Relaxed structures: TiV2Mn3

In TiV2Mn3, a fraction x of the Ti atoms was replaced by Hf. Every composition used one cell of 12 atoms with 2 of these sites, and the atoms and the lattice relaxed.

TiV2Mn3 (P4/mmm), spin-polarized, relaxed in r2SCAN (doubtful):
{"group": "P4/mmm", "cell": {"a": 2.969, "c": 9.023}, "sites": [["Mn", "1d", 0.5, 0.5, 0.5], ["Mn", "2h", 0.5, 0.5, 0.1769], ["Ti", "1a", 0, 0, 0], ["V", "2g", 0, 0, 0.3334]]}

HfTiV4Mn6 (I4/mmm), spin-polarized, relaxed in PBEsol:
{"group": "I4/mmm", "cell": {"a": 4.09, "c": 17.566}, "sites": [["Hf", "2a", 0, 0, 0], ["Mn", "4d", 0, 0.5, 0.25], ["Mn", "8g", 0, 0.5, 0.0919], ["Ti", "2b", 0, 0, 0.5], ["V", "4e", 0, 0, 0.1694], ["V", "4e", 0, 0, 0.3314]]}

HfV2Mn3 (P4/mmm), spin-polarized, relaxed in r2SCAN (doubtful):
{"group": "P4/mmm", "cell": {"a": 3.038, "c": 9.736}, "sites": [["Hf", "1a", 0, 0, 0], ["Mn", "1d", 0.5, 0.5, 0.5], ["Mn", "2h", 0.5, 0.5, 0.2006], ["V", "2g", 0, 0, 0.3439]]}

HfV2Mn3 (P4/mmm), spin-polarized, relaxed in PBEsol:
{"group": "P4/mmm", "cell": {"a": 2.918, "c": 8.907}, "sites": [["Hf", "1a", 0, 0, 0], ["Mn", "1d", 0.5, 0.5, 0.5], ["Mn", "2h", 0.5, 0.5, 0.1903], ["V", "2g", 0, 0, 0.3406]]}
